Relaxed structures: HfMn

In HfMn, one Hf atom in 12 was replaced by Zr or Mo. All runs used one cell of 24 atoms, in which the atoms and the lattice relaxed.

HfMn (Fd-3m), relaxed in PBEsol:
{"group": "Fd-3m", "origin": 2, "cell": {"a": 11.442}, "sites": [["Hf", "48f", 0.0732, 0.375, 0.875], ["Mn", "16c", 0, 0, 0], ["Mn", "32e", 0.0498, 0.0498, 0.2002]]}

HfMn (Fd-3m), relaxed in r2SCAN:
{"group": "Fd-3m", "origin": 2, "cell": {"a": 11.52}, "sites": [["Hf", "48f", 0.0735, 0.375, 0.875], ["Mn", "16c", 0, 0, 0], ["Mn", "32e", 0.05, 0.05, 0.2]]}

Zr substituting for Hf in HfMn (Fd-3m), 1 in 12, spin-polarized, relaxed in PBEsol (doubtful):
{"group": "Imm2", "cell": {"a": 8.086, "b": 8.113, "c": 11.462}, "sites": [["Hf", "2a", 0, 0, 0.1977], ["Hf", "2a", 0, 0, 0.8021], ["Hf", "2b", 0, 0.5, 0.948], ["Hf", "8e", 0.1983, 0.1989, 0.0001], ["Hf", "8e", 0.199, 0.3009, 0.7505], ["Mn", "4c", 0.1506, 0.5, 0.325], ["Mn", "4c", 0.1509, 0, 0.4243], ["Mn", "4c", 0.2499, 0, 0.6249], ["Mn", "4d", 0, 0.1498, 0.5755], ["Mn", "4d", 0, 0.2493, 0.3746], ["Mn", "4d", 0, 0.3492, 0.1742], ["Zr", "2b", 0, 0.5, 0.553]]}

Mo substituting for Hf in HfMn (Fd-3m), 1 in 12, spin-polarized, relaxed in PBEsol (doubtful):
{"group": "Imm2", "cell": {"a": 8.023, "b": 8.033, "c": 11.49}, "sites": [["Hf", "2a", 0, 0, 0.1996], ["Hf", "2a", 0, 0, 0.8019], ["Hf", "2b", 0, 0.5, 0.4526], ["Hf", "8e", 0.194, 0.2035, 0.0011], ["Hf", "8e", 0.194, 0.305, 0.2495], ["Mn", "4c", 0.1504, 0.5, 0.6761], ["Mn", "4c", 0.155, 0, 0.5762], ["Mn", "4c", 0.2491, 0.5, 0.874], ["Mn", "4d", 0, 0.1503, 0.4256], ["Mn", "4d", 0, 0.246, 0.6245], ["Mn", "4d", 0, 0.3478, 0.8252], ["Mo", "2b", 0, 0.5, 0.0402]]}

Mo substituting for Hf in HfMn (Fd-3m), 1 in 12, spin-polarized, relaxed in r2SCAN (doubtful):
{"group": "Imm2", "cell": {"a": 8.33, "b": 8.334, "c": 11.953}, "sites": [["Hf", "2a", 0, 0, 0.1925], ["Hf", "2a", 0, 0, 0.8037], ["Hf", "2b", 0, 0.5, 0.0517], ["Hf", "8e", 0.1888, 0.3118, 0.251], ["Hf", "8e", 0.2018, 0.1879, 0.9983], ["Mn", "4c", 0.1629, 0, 0.5795], ["Mn", "4c", 0.1638, 0.5, 0.6729], ["Mn", "4c", 0.2486, 0, 0.3743], ["Mn", "4d", 0, 0.1594, 0.4189], ["Mn", "4d", 0, 0.2538, 0.6224], ["Mn", "4d", 0, 0.337, 0.83], ["Mo", "2b", 0, 0.5, 0.4589]]}
